Relaxed structures: Ga3AlN2P2

Biaxial strain was applied to Ga3AlN2P2 in the (001) plane. Positive strain is tensile. Indices refer to the conventional cell of the ordered crystal (Cmm2). On the tetragonal axes of the simpler crystal in which Al and Ga aren't told apart, (001) is of the type {001}. The atoms and the rest of the lattice relaxed, so that the only stress is the imposed one.

Ga3AlN2P2 (Cmm2), +1.2% biaxial strain in the (001) plane, relaxed in PBEsol (VASP):
{"group": "Cmm2", "cell": {"a": 7.095, "b": 7.122, "c": 4.873}, "sites": [["Al", "2a", 0, 0, 0.0603], ["Ga", "2b", 0, 0.5, 0.0388], ["Ga", "4c", 0.25, 0.25, 0.4557], ["N", "4d", 0.246, 0, 0.2437], ["P", "4e", 0, 0.2458, 0.751]]}

Ga3AlN2P2 (Cmm2), +2.4% biaxial strain in the (001) plane, relaxed in PBEsol (VASP):
{"group": "Cmm2", "cell": {"a": 7.18, "b": 7.206, "c": 4.808}, "sites": [["Al", "2a", 0, 0, 0.0617], ["Ga", "2b", 0, 0.5, 0.0394], ["Ga", "4c", 0.25, 0.25, 0.4551], ["N", "4d", 0.2458, 0, 0.2432], ["P", "4e", 0, 0.2461, 0.7512]]}

Ga3AlN2P2 (Cmm2), +3.6% biaxial strain in the (001) plane, relaxed in PBEsol (VASP):
{"group": "Cmm2", "cell": {"a": 7.264, "b": 7.291, "c": 4.742}, "sites": [["Al", "2a", 0, 0, 0.9369], ["Ga", "2b", 0, 0.5, 0.9601], ["Ga", "4c", 0.25, 0.25, 0.5456], ["N", "4d", 0.2456, 0, 0.7573], ["P", "4e", 0, 0.2463, 0.2486]]}

Ga3AlN2P2 (Cmm2), +3.6% biaxial strain in the (001) plane, other dimensions held, relaxed in PBEsol (VASP):
{"group": "Cmm2", "cell": {"a": 7.264, "b": 7.291, "c": 4.936}, "sites": [["Al", "2a", 0, 0, 0.9407], ["Ga", "2b", 0, 0.5, 0.9625], ["Ga", "4c", 0.25, 0.25, 0.543], ["N", "4d", 0.2448, 0, 0.7565], ["P", "4e", 0, 0.2463, 0.2489]]}
